Relaxed structures: TaTiC2

Hydrostatic pressure was applied to TaTiC2. The atoms and the lattice relaxed at each pressure.

TaTiC2 (P4/mmm), at 5 GPa, relaxed in PBEsol (VASP):
{"group": "P4/mmm", "cell": {"a": 3.085, "c": 4.338}, "sites": [["C", "1b", 0, 0, 0.5], ["C", "1c", 0.5, 0.5, 0], ["Ta", "1d", 0.5, 0.5, 0.5], ["Ti", "1a", 0, 0, 0]]}

TaTiC2 (P4/mmm), at 10 GPa, relaxed in PBEsol (VASP):
{"group": "P4/mmm", "cell": {"a": 3.069, "c": 4.317}, "sites": [["C", "1b", 0, 0, 0.5], ["C", "1c", 0.5, 0.5, 0], ["Ta", "1d", 0.5, 0.5, 0.5], ["Ti", "1a", 0, 0, 0]]}

TaTiC2 (P4/mmm), at 15 GPa, relaxed in PBEsol (VASP):
{"group": "P4/mmm", "cell": {"a": 3.055, "c": 4.298}, "sites": [["C", "1b", 0, 0, 0.5], ["C", "1c", 0.5, 0.5, 0], ["Ta", "1d", 0.5, 0.5, 0.5], ["Ti", "1a", 0, 0, 0]]}
